CrPd5Te (P4/mmm)

The starting structure is a calculated one from the Alexandria database (agm002266345).

How was it computed?
r2SCAN: meta-GGA DFT (VASP), gave the structure
PBEsol: plane-wave DFT (VASP), relaxed for itself
MACE-MPA-0: machine-learned potential, relaxed for itself

Computing times, on virtual CPUs of a shared Intel Xeon server
Method | k-points | One run
r2SCAN (VASP) | 6×6×6 | not given
r2SCAN (GPAW) | 6×6×6 | 26 min on 8 CPUs
PBEsol (VASP) | 6×6×6 | not given
MVS (VASP) | 6×6×6 | not given
HSE06 (VASP) | 3×3×3 | not given
MACE-MPA-0 | n/a | under 1 s on 1 CPU
PBEsol+DMFT (w2dynamics) | 10×10×6 | not given
One run is the wall time to compute the 14-atom cell from scratch, at fixed geometry with those k-points, plus any analysis of its bands, orbitals and charges, which differs between methods. DMFT's k-points and times are for primitive cells, which can have fewer atoms, and one run covers its bands and all the iterations of its loop.

r2SCAN tends to overstate a metal's moments. The density of states is a broadened average over interpolated bands, and can be 20% or more from the value at the Fermi level itself. Bulk CrPd5Te was computed with one antiparallel order, which can lower its symmetry. At its relaxed geometry under PBEsol, the parallel order ends about 30 meV per magnetic atom higher, and no other order was tried.

Where are the atoms?
The crystal is tetragonal (P4/mmm). Its 14-atom cell in fractional coordinates:
a, b, c = 5.624, 5.624, 8.474 Å; α, β, γ = 70.62°, 70.62°, 90°
Cr 0 0 0
Cr 0.5 0.5 0
Pd 0.5 0 0
Pd 0.8796 0.3796 0.7407
Pd 0.1204 0.6204 0.2593
Pd 0.8796 0.8796 0.7407
Pd 0.1204 0.1204 0.2593
Pd 0 0.5 0
Pd 0.3796 0.8796 0.7407
Pd 0.6204 0.1204 0.2593
Pd 0.3796 0.3796 0.7407
Pd 0.6204 0.6204 0.2593
Te 0.75 0.25 0.5
Te 0.25 0.75 0.5

What does the calculation predict?
Formation energy (eV/atom): r2SCAN gives −0.231, PBEsol gives −0.149, MACE-MPA-0 gives −0.148
Volume per atom (Å³): r2SCAN gives 16.91, PBEsol gives 16.35, MACE-MPA-0 gives 17.15
Bulk modulus (GPa): MACE-MPA-0 gives 113
Density of states within 0.4 eV of E_F (states/eV per atom): r2SCAN gives 0.70, PBEsol gives 0.79

It has no band gap in r2SCAN, and the states at the Fermi level are mainly Pd d and Cr d. Dynamical mean-field theory (PBEsol+DMFT in w2dynamics; U = 4.5 eV and J = 0.7 eV on Cr d; U = 5.1 eV and J = 0.7 eV on Pd d; a static U of 2 eV on Te p) describes the paramagnet at 600 K. Such results depend on U and J, and some true Mott insulators stay metals. The paramagnet is a metal whose carriers scatter strongly off the large moments of Cr, so no mass enhancement is given. It has unscreened d moments of up to 4.4 μB.

What is known of its stability?
At 0 K, MACE-MPA-0 finds no imaginary vibration in a supercell of 56 atoms.